Relaxed structures: NpSeO5

In a sheet of NpSeO5, one Np atom in 4 was replaced by Sc, Y or Th. All runs used one cell of 28 atoms, in which the atoms and the in-plane lattice relaxed.

A sheet of NpSeO5, spin-polarized, relaxed in PBEsol (our DFT code):
28
Lattice="9.5499 0 0 0 8.4721 0 0 0 16.5212" pbc="T T F"
O 5.458 4.211 6.643
O 8.867 4.211 6.643
O 5.458 8.447 6.643
O 8.867 8.447 6.643
Se 2.387 2.444 6.7
Se 2.387 6.68 6.7
O 2.387 4.106 7.165
O 2.387 8.342 7.165
O 1.036 2.075 7.681
O 3.739 2.075 7.681
O 1.036 6.312 7.681
O 3.739 6.312 7.681
Np 0 0 8.261
Np 4.775 0 8.261
Np 0 4.236 8.261
Np 4.775 4.236 8.261
O 5.811 2.161 8.84
O 8.514 2.161 8.84
O 5.811 6.397 8.84
O 8.514 6.397 8.84
O 7.162 0.13 9.356
O 7.162 4.366 9.356
Se 7.162 1.792 9.821
Se 7.162 6.028 9.821
O 0.683 0.025 9.878
O 4.092 0.025 9.878
O 0.683 4.261 9.878
O 4.092 4.261 9.878

A sheet of NpSeO5, spin-polarized, relaxed in LDA+U (our DFT code):
28
Lattice="9.3332 0 0 0 8.4073 0 0 0 16.5212" pbc="T T F"
Se 2.333 2.42 6.647
Se 2.333 6.623 6.647
O 5.433 4.178 6.71
O 8.567 4.178 6.71
O 5.433 8.382 6.71
O 8.567 8.382 6.71
O 2.333 4.08 7.096
O 2.333 8.284 7.096
O 1 2.065 7.631
O 3.666 2.065 7.631
O 1 6.268 7.631
O 3.666 6.268 7.631
Np 0 0 8.261
Np 4.667 0 8.261
Np 0 4.204 8.261
Np 4.667 4.204 8.261
O 5.667 2.139 8.891
O 8.333 2.139 8.891
O 5.667 6.343 8.891
O 8.333 6.343 8.891
O 7 0.124 9.426
O 7 4.327 9.426
O 0.766 0.025 9.812
O 3.9 0.025 9.812
O 0.766 4.229 9.812
O 3.9 4.229 9.812
Se 7 1.784 9.875
Se 7 5.988 9.875

Sc substituting for Np in a sheet of NpSeO5, 1 in 4, spin-polarized, relaxed in PBEsol (our DFT code):
28
Lattice="11.8028 1.0425 0 0.9272 8.1011 0 0 0 16.5212" pbc="T T F"
O 4.629 0.531 6.581
O 6.787 4.861 6.583
O 12.298 8.94 6.568
O 1.319 3.984 6.71
Se 4.524 7.323 6.942
O 10.34 5.793 7.353
O 8.248 7.381 7.436
O 4.496 3.921 7.554
O 3.214 8.051 7.723
O 11.783 3.073 8.033
Se 3.422 2.573 8.051
O 7.195 2.377 8.204
Np 0 0 8.261
Sc 5.901 0.521 8.261
Np 0.464 4.051 8.261
Np 6.365 4.572 8.261
O 5.536 6.767 8.317
O 0.948 6.071 8.488
Se 9.308 6.571 8.47
O 9.516 1.093 8.798
O 8.234 5.222 8.967
O 4.482 1.763 9.085
O 2.39 3.35 9.168
Se 8.207 1.82 9.579
O 11.411 5.16 9.811
O 5.943 4.282 9.938
O 8.101 8.612 9.94
O 0.432 0.203 9.953

Sc substituting for Np in a sheet of NpSeO5, 1 in 4, spin-polarized, relaxed in LDA+U (our DFT code):
28
Lattice="11.6234 0.7939 0 0.7598 7.9049 0 0 0 16.5212" pbc="T T F"
O 4.556 0.389 6.582
O 6.672 4.67 6.625
O 11.935 8.219 6.648
O 1.282 4.205 6.779
Se 4.297 6.996 6.957
O 10.086 5.518 7.391
O 4.341 3.73 7.463
O 7.988 7.061 7.498
O 11.686 2.765 7.683
O 3.005 7.723 7.743
Se 3.296 2.405 8.006
O 7.081 2.217 8.187
Np 0 0 8.261
Sc 5.812 0.397 8.261
Np 0.38 3.952 8.261
Np 6.192 4.349 8.261
O 5.302 6.482 8.334
Se 9.088 6.294 8.515
O 9.378 0.976 8.778
O 0.698 5.934 8.838
O 4.395 1.638 9.023
O 2.298 3.181 9.13
O 8.043 4.969 9.058
Se 8.086 1.703 9.565
O 11.102 4.494 9.742
O 0.448 0.48 9.873
O 5.711 4.029 9.896
O 7.827 8.31 9.939

Sc substituting for Np in a sheet of NpSeO5, 1 in 4, spin-polarized, relaxed in r2SCAN (VASP):
28
Lattice="11.7092 0.8722 0 0.8054 8.0736 0 0 0 16.5212" pbc="T T F"
O 4.609 0.431 6.542
O 6.774 4.751 6.601
O 11.97 8.593 6.619
O 1.259 4.206 6.715
Se 4.397 7.176 6.855
O 10.142 5.597 7.402
O 4.441 3.769 7.455
O 8.129 7.278 7.473
O 3.057 7.852 7.613
O 11.791 2.878 7.823
Se 3.339 2.489 8.014
Np 0 0 8.261
Sc 5.855 0.436 8.261
O 7.139 2.308 8.264
Np 0.403 4.037 8.261
Np 6.257 4.473 8.261
O 5.376 6.638 8.258
Se 9.176 6.457 8.507
O 0.724 6.068 8.699
O 9.458 1.094 8.908
O 4.386 1.668 9.048
O 2.373 3.349 9.119
O 8.074 5.177 9.067
Se 8.118 1.77 9.666
O 11.256 4.74 9.806
O 0.545 0.352 9.903
O 5.74 4.195 9.92
O 7.906 8.515 9.979
